Relaxed structures: InGaSeTe

Hydrostatic pressure was applied to InGaSeTe. The atoms and the lattice relaxed at each pressure.

InGaSeTe (P-6m2), relaxed in PBE+D3(BJ) (GPAW):
{"group": "P-6m2", "cell": {"a": 4.054, "c": 16.599}, "sites": [["Ga", "2i", "2/3", "1/3", 0.4257], ["In", "2g", 0, 0, 0.0832], ["Se", "2h", "1/3", "2/3", 0.3628], ["Te", "2i", "2/3", "1/3", 0.1753]]}

InGaSeTe (P-6m2), relaxed in optB88-vdW (CP2K):
{"group": "P-6m2", "cell": {"a": 4.137, "c": 16.969}, "sites": [["Ga", "2i", "2/3", "1/3", 0.426], ["In", "2g", 0, 0, 0.0828], ["Se", "2h", "1/3", "2/3", 0.3646], ["Te", "2i", "2/3", "1/3", 0.1735]]}

InGaSeTe (P-6m2), at 1 GPa, relaxed in PBE+D3(BJ) (GPAW):
{"group": "P-6m2", "cell": {"a": 4.023, "c": 16.317}, "sites": [["Ga", "2i", "2/3", "1/3", 0.4249], ["In", "2g", 0, 0, 0.0841], ["Se", "2h", "1/3", "2/3", 0.3605], ["Te", "2i", "2/3", "1/3", 0.1782]]}

InGaSeTe (P-6m2), at 1 GPa, relaxed in optB88-vdW (CP2K):
{"group": "P-6m2", "cell": {"a": 4.101, "c": 16.681}, "sites": [["Ga", "2i", "2/3", "1/3", 0.4254], ["In", "2g", 0, 0, 0.0837], ["Se", "2h", "1/3", "2/3", 0.3626], ["Te", "2i", "2/3", "1/3", 0.1765]]}

InGaSeTe (P-6m2), at 2 GPa, relaxed in PBE+D3(BJ) (GPAW):
{"group": "P-6m2", "cell": {"a": 3.994, "c": 16.125}, "sites": [["Ga", "2i", "2/3", "1/3", 0.4244], ["In", "2g", 0, 0, 0.0846], ["Se", "2h", "1/3", "2/3", 0.359], ["Te", "2i", "2/3", "1/3", 0.1802]]}

InGaSeTe (P-6m2), at 2 GPa, relaxed in optB88-vdW (CP2K):
{"group": "P-6m2", "cell": {"a": 4.068, "c": 16.479}, "sites": [["Ga", "2i", "2/3", "1/3", 0.4252], ["In", "2g", 0, 0, 0.0842], ["Se", "2h", "1/3", "2/3", 0.3612], ["Te", "2i", "2/3", "1/3", 0.1785]]}

InGaSeTe (P-6m2), at 4 GPa, relaxed in PBE+D3(BJ) (GPAW):
{"group": "P-6m2", "cell": {"a": 3.94, "c": 15.872}, "sites": [["Ga", "2i", "2/3", "1/3", 0.424], ["In", "2g", 0, 0, 0.085], ["Se", "2h", "1/3", "2/3", 0.3567], ["Te", "2i", "2/3", "1/3", 0.183]]}

InGaSeTe (P-6m2), at 4 GPa, relaxed in optB88-vdW (CP2K):
{"group": "P-6m2", "cell": {"a": 4.009, "c": 16.214}, "sites": [["Ga", "2i", "2/3", "1/3", 0.425], ["In", "2g", 0, 0, 0.0847], ["Se", "2h", "1/3", "2/3", 0.3593], ["Te", "2i", "2/3", "1/3", 0.1814]]}
